Relaxed structures: RuCo6

Films of RuCo6 with (001) faces were cut to different thicknesses. Each has the bulk's composition, and bare surfaces. Indices refer to the conventional cell of the ordered crystal (C2/m). On the cubic axes of the simpler crystal in which Co and Ru aren't told apart, (001) is of the type {210}. The in-plane lattice was held at the bulk's, and all atoms relaxed.

The (001) surface of RuCo6 (C2/m), 5.5 Å film, spin-polarized, relaxed in PBEsol:
7
Lattice="3.4936 0 0 -1.7468 3.9302 0 0 0 17.7371" pbc="T T F"
Co 0 1.571 6.622
Co 0 3.882 7.295
Co 1.747 2.356 8.032
Ru 0 0.762 8.869
Co 0 3.099 9.705
Co 1.747 1.573 10.442
Co 1.747 3.885 11.115

The (001) surface of RuCo6 (C2/m), 11.0 Å film, spin-polarized, relaxed in PBEsol:
14
Lattice="3.4936 0 0 -1.7468 3.9302 0 0 0 23.2175" pbc="T T F"
Co 0 1.598 6.628
Co 0 3.915 7.299
Co 1.747 2.366 8.039
Ru 0 0.753 8.867
Co 0 3.117 9.662
Co 1.747 1.572 10.476
Co 1.747 3.89 11.246
Co 0 2.328 11.972
Co 1.747 0.715 12.741
Co 1.747 3.101 13.556
Ru 0 1.534 14.351
Co 0 3.852 15.179
Co 1.747 2.302 15.918
Co 0 0.69 16.59

The (001) surface of RuCo6 (C2/m), 16.4 Å film, spin-polarized, relaxed in PBEsol:
21
Lattice="3.4936 0 0 -1.7468 3.9302 0 0 0 28.6979" pbc="T T F"
Co 0 1.588 6.618
Co 0 3.904 7.293
Co 1.747 2.357 8.03
Ru 0 0.746 8.86
Co 0 3.108 9.658
Co 1.747 1.564 10.472
Co 1.747 3.882 11.242
Co 0 2.326 11.976
Co 1.747 0.726 12.743
Co 1.747 3.108 13.554
Ru 0 1.525 14.349
Co 0 3.871 15.144
Co 1.747 2.324 15.954
Co 0 0.724 16.722
Co 0 3.098 17.456
Co 1.747 1.486 18.226
Co 1.747 3.871 19.04
Ru 0 2.304 19.837
Co 1.747 0.692 20.668
Co 1.747 3.076 21.405
Co 0 1.462 22.08
